Relaxed structures: GeSi2O6

Hydrostatic pressure was applied to GeSi2O6. The atoms and the lattice relaxed at each pressure.

GeSi2O6 (C222), at 3 GPa, relaxed in PBE (GPAW):
{"group": "C222", "cell": {"a": 5.159, "b": 9.011, "c": 5.7}, "sites": [["Ge", "2b", 0, 0.5, 0], ["O", "4h", 0, 0.2171, 0.5], ["O", "8l", 0.2154, 0.3977, 0.174], ["Si", "4k", 0.25, 0.25, 0.3359]]}

GeSi2O6 (C222), at 6 GPa, relaxed in PBE (GPAW):
{"group": "C222", "cell": {"a": 5.123, "b": 8.864, "c": 5.69}, "sites": [["Ge", "2b", 0, 0.5, 0], ["O", "4h", 0, 0.2165, 0.5], ["O", "8l", 0.22, 0.3999, 0.1746], ["Si", "4k", 0.25, 0.25, 0.336]]}

GeSi2O6 (C222), at 12 GPa, relaxed in PBE (GPAW) (doubtful):
{"group": "C222", "cell": {"a": 5.063, "b": 8.412, "c": 5.748}, "sites": [["Ge", "2b", 0, 0.5, 0], ["O", "4h", 0, 0.2153, 0.5], ["O", "8l", 0.2297, 0.4069, 0.1783], ["Si", "4k", 0.25, 0.25, 0.3382]]}
